Relaxed structures: In2Al6AsSb7

One point defect at a time was put into In2Al6AsSb7: Sb-on-In antisite (next to 3 As and 1 Sb); Sb vacancy (site 5 of 7). The perfect cell has 48 atoms. Its lattice was held, and the atoms relaxed.

A neutral Sb-on-In antisite (next to 3 As and 1 Sb) in In2Al6AsSb7 (P3m1), 48-atom cell, relaxed in r2SCAN:
{"group": "P31m", "cell": {"a": 7.588, "c": 28.871}, "sites": [["Al", "1a", 0, 0, 0.3756], ["Al", "1a", 0, 0, 0.6231], ["Al", "2b", "1/3", "2/3", 0.3758], ["Al", "2b", "1/3", "2/3", 0.6234], ["Al", "3c", 0, 0.6619, 0.0054], ["Al", "3c", 0, 0.6652, 0.2519], ["Al", "3c", 0, 0.6667, 0.4995], ["Al", "3c", 0, 0.6675, 0.7468], ["As", "3c", 0, 0.6468, 0.0905], ["In", "1a", 0, 0, 0.8791], ["In", "2b", "1/3", "2/3", 0.123], ["In", "2b", "1/3", "2/3", 0.8766], ["Sb", "1a", 0, 0, 0.1191], ["Sb", "1a", 0, 0, 0.2228], ["Sb", "1a", 0, 0, 0.4685], ["Sb", "1a", 0, 0, 0.7158], ["Sb", "1a", 0, 0, 0.9773], ["Sb", "2b", "1/3", "2/3", 0.221], ["Sb", "2b", "1/3", "2/3", 0.4686], ["Sb", "2b", "1/3", "2/3", 0.7163], ["Sb", "2b", "1/3", "2/3", 0.9742], ["Sb", "3c", 0, 0.6663, 0.3448], ["Sb", "3c", 0, 0.6665, 0.5924], ["Sb", "3c", 0, 0.6689, 0.8391]]}

A neutral Sb-on-In antisite (next to 3 As and 1 Sb) in In2Al6AsSb7 (P3m1), 48-atom cell, relaxed in PBEsol:
{"group": "P31m", "cell": {"a": 7.568, "c": 28.701}, "sites": [["Al", "1a", 0, 0, 0.3754], ["Al", "1a", 0, 0, 0.6229], ["Al", "2b", "1/3", "2/3", 0.3754], ["Al", "2b", "1/3", "2/3", 0.6234], ["Al", "3c", 0, 0.6618, 0.0055], ["Al", "3c", 0, 0.6656, 0.2515], ["Al", "3c", 0, 0.6665, 0.4993], ["Al", "3c", 0, 0.6677, 0.7469], ["As", "3c", 0, 0.6473, 0.091], ["In", "1a", 0, 0, 0.8796], ["In", "2b", "1/3", "2/3", 0.123], ["In", "2b", "1/3", "2/3", 0.8767], ["Sb", "1a", 0, 0, 0.1185], ["Sb", "1a", 0, 0, 0.2219], ["Sb", "1a", 0, 0, 0.4685], ["Sb", "1a", 0, 0, 0.7158], ["Sb", "1a", 0, 0, 0.9778], ["Sb", "2b", "1/3", "2/3", 0.221], ["Sb", "2b", "1/3", "2/3", 0.4685], ["Sb", "2b", "1/3", "2/3", 0.7166], ["Sb", "2b", "1/3", "2/3", 0.9744], ["Sb", "3c", 0, 0.6663, 0.5924], ["Sb", "3c", 0, 0.6667, 0.3446], ["Sb", "3c", 0, 0.6693, 0.8395]]}

A neutral Sb vacancy (site 5 of 7) in In2Al6AsSb7 (P3m1), 48-atom cell, spin-polarized, relaxed in r2SCAN:
{"group": "P31m", "cell": {"a": 7.588, "c": 28.871}, "sites": [["Al", "1a", 0, 0, 0.005], ["Al", "1a", 0, 0, 0.2525], ["Al", "1a", 0, 0, 0.522], ["Al", "1a", 0, 0, 0.7465], ["Al", "2b", "1/3", "2/3", 0.0056], ["Al", "2b", "1/3", "2/3", 0.2552], ["Al", "2b", "1/3", "2/3", 0.4998], ["Al", "2b", "1/3", "2/3", 0.7396], ["Al", "3c", 0, 0.3042, 0.6155], ["Al", "3c", 0, 0.3265, 0.3804], ["As", "1a", 0, 0, 0.0917], ["As", "2b", "1/3", "2/3", 0.0918], ["In", "3c", 0, 0.3338, 0.1231], ["In", "3c", 0, 0.3381, 0.8748], ["Sb", "1a", 0, 0, 0.3456], ["Sb", "1a", 0, 0, 0.8386], ["Sb", "2b", "1/3", "2/3", 0.3496], ["Sb", "2b", "1/3", "2/3", 0.5917], ["Sb", "2b", "1/3", "2/3", 0.8335], ["Sb", "3c", 0, 0.3189, 0.4744], ["Sb", "3c", 0, 0.3239, 0.7098], ["Sb", "3c", 0, 0.3345, 0.9736], ["Sb", "3c", 0, 0.335, 0.2226]]}

A neutral Sb vacancy (site 5 of 7) in In2Al6AsSb7 (P3m1), 48-atom cell, spin-polarized, relaxed in PBEsol (doubtful):
{"group": "P31m", "cell": {"a": 7.568, "c": 28.701}, "sites": [["Al", "1a", 0, 0, 0.0047], ["Al", "1a", 0, 0, 0.2528], ["Al", "1a", 0, 0, 0.5336], ["Al", "1a", 0, 0, 0.7455], ["Al", "2b", "1/3", "2/3", 0.0056], ["Al", "2b", "1/3", "2/3", 0.2571], ["Al", "2b", "1/3", "2/3", 0.5002], ["Al", "2b", "1/3", "2/3", 0.7352], ["Al", "3c", 0, 0.29, 0.6108], ["Al", "3c", 0, 0.3237, 0.3827], ["As", "1a", 0, 0, 0.0921], ["As", "2b", "1/3", "2/3", 0.0923], ["In", "3c", 0, 0.334, 0.1239], ["In", "3c", 0, 0.3407, 0.8739], ["Sb", "1a", 0, 0, 0.3461], ["Sb", "1a", 0, 0, 0.8382], ["Sb", "2b", "1/3", "2/3", 0.3522], ["Sb", "2b", "1/3", "2/3", 0.5923], ["Sb", "2b", "1/3", "2/3", 0.8307], ["Sb", "3c", 0, 0.311, 0.4772], ["Sb", "3c", 0, 0.32, 0.7064], ["Sb", "3c", 0, 0.3349, 0.973], ["Sb", "3c", 0, 0.336, 0.2236]]}
